Relaxed structures: YLuLa6O2

In YLuLa6O2, a fraction x of the Y atoms was replaced by Al. Every composition used one cell of 20 atoms with 2 of these sites, and the atoms and the lattice relaxed.

YLuLa6O2 (Pmma), relaxed in r2SCAN:
{"group": "Pmma", "cell": {"a": 7.325, "b": 5.175, "c": 14.638}, "sites": [["La", "2b", 0, 0.5, 0], ["La", "2d", 0, 0.5, 0.5], ["La", "2e", 0.25, 0, 0.1238], ["La", "2e", 0.25, 0, 0.6262], ["La", "4j", 0.0013, 0.5, 0.7511], ["Lu", "2e", 0.25, 0, 0.875], ["O", "2f", 0.25, 0.5, 0.1243], ["O", "2f", 0.25, 0.5, 0.6257], ["Y", "2e", 0.25, 0, 0.375]]}

YLuLa6O2 (Pmma), relaxed in PBEsol:
{"group": "Pmma", "cell": {"a": 7.186, "b": 5.079, "c": 14.371}, "sites": [["La", "2b", 0, 0.5, 0], ["La", "2d", 0, 0.5, 0.5], ["La", "2e", 0.25, 0, 0.1239], ["La", "2e", 0.25, 0, 0.6261], ["La", "4j", 0.0012, 0.5, 0.751], ["Lu", "2e", 0.25, 0, 0.8751], ["O", "2f", 0.25, 0.5, 0.1245], ["O", "2f", 0.25, 0.5, 0.6255], ["Y", "2e", 0.25, 0, 0.375]]}

YLuLa6O2 (Pmma), relaxed in r2SCAN+D3(BJ):
{"group": "Pmma", "cell": {"a": 7.279, "b": 5.143, "c": 14.548}, "sites": [["La", "2b", 0, 0.5, 0], ["La", "2d", 0, 0.5, 0.5], ["La", "2e", 0.25, 0, 0.1238], ["La", "2e", 0.25, 0, 0.6261], ["La", "4j", 0.0014, 0.5, 0.7511], ["Lu", "2e", 0.25, 0, 0.875], ["O", "2f", 0.25, 0.5, 0.1243], ["O", "2f", 0.25, 0.5, 0.6257], ["Y", "2e", 0.25, 0, 0.375]]}

YLu2AlLa12O4 (Pmm2), relaxed in PBEsol:
{"group": "Pmm2", "cell": {"a": 5.04, "b": 7.153, "c": 14.3}, "sites": [["Al", "1a", 0, 0, 0.9997], ["La", "1a", 0, 0, 0.2456], ["La", "1a", 0, 0, 0.7545], ["La", "1b", 0, 0.5, 0.5009], ["La", "1b", 0, 0.5, 0.9988], ["La", "2h", 0.5, 0.244, 0.1208], ["La", "2h", 0.5, 0.2452, 0.8781], ["La", "2h", 0.5, 0.2484, 0.3757], ["La", "2h", 0.5, 0.2494, 0.6254], ["Lu", "1a", 0, 0, 0.5], ["Lu", "1b", 0, 0.5, 0.7498], ["O", "1c", 0.5, 0, 0.2469], ["O", "1c", 0.5, 0, 0.7529], ["O", "1d", 0.5, 0.5, 0.5007], ["O", "1d", 0.5, 0.5, 0.9994], ["Y", "1b", 0, 0.5, 0.2509]]}

YLu2AlLa12O4 (Pmm2), relaxed in r2SCAN+D3(BJ):
{"group": "Pmm2", "cell": {"a": 5.093, "b": 7.238, "c": 14.494}, "sites": [["Al", "1a", 0, 0, 0.9996], ["La", "1a", 0, 0, 0.2451], ["La", "1a", 0, 0, 0.7549], ["La", "1b", 0, 0.5, 0.501], ["La", "1b", 0, 0.5, 0.9986], ["La", "2h", 0.5, 0.2438, 0.1204], ["La", "2h", 0.5, 0.2452, 0.8783], ["La", "2h", 0.5, 0.2483, 0.3757], ["La", "2h", 0.5, 0.2494, 0.6257], ["Lu", "1a", 0, 0, 0.5], ["Lu", "1b", 0, 0.5, 0.7497], ["O", "1c", 0.5, 0, 0.2456], ["O", "1c", 0.5, 0, 0.7541], ["O", "1d", 0.5, 0.5, 0.5008], ["O", "1d", 0.5, 0.5, 0.9993], ["Y", "1b", 0, 0.5, 0.2511]]}

LuAlLa6O2 (Pmma), relaxed in PBEsol:
{"group": "Pmma", "cell": {"a": 7.115, "b": 5.011, "c": 14.207}, "sites": [["Al", "2e", 0.25, 0, 0.3782], ["La", "2b", 0, 0.5, 0], ["La", "2d", 0, 0.5, 0.5], ["La", "2e", 0.25, 0, 0.129], ["La", "2e", 0.25, 0, 0.6211], ["La", "4j", 0.0047, 0.5, 0.2546], ["Lu", "2e", 0.25, 0, 0.8776], ["O", "2f", 0.25, 0.5, 0.1288], ["O", "2f", 0.25, 0.5, 0.6221]]}

LuAlLa6O2 (Pmma), relaxed in r2SCAN+D3(BJ):
{"group": "Pmma", "cell": {"a": 7.185, "b": 5.062, "c": 14.397}, "sites": [["Al", "2e", 0.25, 0, 0.3791], ["La", "2b", 0, 0.5, 0], ["La", "2d", 0, 0.5, 0.5], ["La", "2e", 0.25, 0, 0.1294], ["La", "2e", 0.25, 0, 0.6209], ["La", "4j", 0.0048, 0.5, 0.2551], ["Lu", "2e", 0.25, 0, 0.8781], ["O", "2f", 0.25, 0.5, 0.1304], ["O", "2f", 0.25, 0.5, 0.6215]]}
